Crystal record: HfZrPtTe6 (P3m1)

The starting structure is that of HfTe2 (P-3m1), with 1/3 of the Hf replaced by Zr and 1/3 of the Hf replaced by Pt in one ordered arrangement.

How was it computed?
The geometry is from r2SCAN+rVV10 (VASP, 450 eV cutoff) under symmetry constraints. Single-point runs followed with the hybrid HSE06 (VASP) and LDA (GPAW). Values from rev-vdW-DF2 (VASP) follow a separate relaxation.

Computing times, on virtual CPUs of a shared Intel Xeon server
Method | k-points | One run
r2SCAN+rVV10 (VASP) | 10×10×2 | not given
rev-vdW-DF2 (VASP) | 10×10×2 | not given
LDA (GPAW) | 10×10×2 | 4.5 min on 2 CPUs
r2SCAN-L (VASP) | 10×10×2 | not given
TPSS (VASP) | 10×10×2 | not given
HSE06 (VASP) | 10×10×2 | not given
One run is the wall time to compute the 9-atom cell from scratch, at fixed geometry with those k-points, plus any analysis of its bands, orbitals and charges, which differs between methods. HSE06 (VASP) takes its exact exchange from every second k-point along each axis.

HSE06 tends to make a metal's bands too wide and its moments too large, so a GGA is often nearer to measurement. The density of states is a broadened average over interpolated bands, and can be 20% or more from the value at the Fermi level itself.

Where are the atoms?
The crystal is trigonal (P3m1). Its primitive cell in fractional coordinates:
a, b, c = 3.991, 3.991, 19.104 Å; α, β, γ = 90°, 90°, 120°
Zr 0 0 0.9905
Te 0.3333 0.6667 0.0831
Te 0.6667 0.3333 0.2513
Te 0.3333 0.6667 0.4331
Te 0.6667 0.3333 0.5952
Te 0.3333 0.6667 0.7399
Te 0.6667 0.3333 0.8973
Hf 0 0 0.342
Pt 0 0 0.6676

What does the calculation predict?
Method | Formation energy (eV/atom) | Volume per atom (Å³) | Density of states at E_F (states/eV per atom)
r2SCAN+rVV10 | −0.820 | 29.28 | 0.23
HSE06 | n/a | n/a | 0.15
rev-vdW-DF2 | n/a | 28.51 | 0.31
LDA | n/a | n/a | 0.30

It has no band gap in r2SCAN+rVV10, and the states at the Fermi level are mainly Te p, Zr d and Hf d. It has none in HSE06 either.